Monoclinic Cu2Te2S from first principles

This crystal was built from Ag2Te2S (C2/m) by replacing Ag by Cu.

We optimised the atoms and lattice with plane-wave r2SCAN, keeping the symmetry. For comparison we relaxed it with the hybrid HSE06, PBEsol and the hybrid HISS+SOC.

Computing times, on virtual CPUs of a shared AMD EPYC server
Method | k-points | One run
r2SCAN | 7×4×7 | 2.1 min on 1 CPU
PBEsol | 7×4×7 | 70 s on 1 CPU
r2SCAN+SOC | 7×4×7 | 71 s on 4 CPUs
HSE06 | 7×4×7 | 60 s on 8 CPUs
HISS+SOC | 7×4×7 | 4.6 min on 16 CPUs
One run is the wall time to compute the 10-atom cell from scratch, at fixed geometry with those k-points, plus any analysis of its bands, orbitals and charges, which differs between methods.

The formation energy's elemental references include the S8 molecule. HSE06 tends to make a metal's bands too wide and its moments too large, so a GGA is often nearer to measurement. HISS+SOC tends to make a metal's bands too wide and its moments too large, so a GGA is often nearer to measurement. HISS is a doubly range-separated hybrid on PBE, with exact exchange only at middle range. The density of states is a broadened average over interpolated bands, and can be 20% or more from the value at the Fermi level itself.

The crystal is monoclinic, C2/m (No. 12), with a = 16.707 Å, b = 3.971 Å, c = 6.839 Å, β = 93.1°. Its sites are S 4i (0.3716, 0, 0.036); Cu 4i (0.0661, 0, 0.911), 4i (0.6664, 0, 0.304); Te 4i (0.0518, 0, 0.341), 4i (0.2770, 0, 0.311).

Property | Method and value
Formation energy (eV/atom) | r2SCAN gives −0.054, HSE06 gives −0.065, PBEsol gives −0.030
Volume per atom (Å³) | r2SCAN gives 22.65, HSE06 gives 22.92, PBEsol gives 21.88, HISS+SOC gives 22.95
Bulk modulus (GPa) | PBEsol gives 70
Density of states at E_F (states/eV per atom) | r2SCAN gives 0.43, HSE06 gives 0.30, PBEsol gives 0.47, HISS+SOC gives 0.26
Shear modulus (GPa) | PBEsol gives 13
Debye temperature from elasticity (K) | PBEsol gives 174
Highest phonon at Γ (cm⁻¹) | r2SCAN gives 282, PBEsol gives 305

It has no band gap in r2SCAN, and the states at the Fermi level are mainly Te p and Cu d. It has none in HSE06 or HISS+SOC either. The machine-learned potential SevenNet-0 has no result, as it relaxes the parent to another structure.

At 0 K, r2SCAN finds no imaginary vibration at the zone centre.